Relaxed structures: GeO2

In GeO2 at 2.5 GPa, every Ge atom was replaced by Si or W. Each began in the structure of GeO2, and the atoms and the lattice relaxed at 2.5 GPa within its symmetry.

WO2 (P42/mnm), at 2.5 GPa, relaxed in PBEsol (VASP):
{"group": "P4_2/mnm", "cell": {"a": 4.955, "c": 2.669}, "sites": [["O", "4f", 0.22, 0.78, 0.5], ["W", "2a", 0, 0, 0]]}
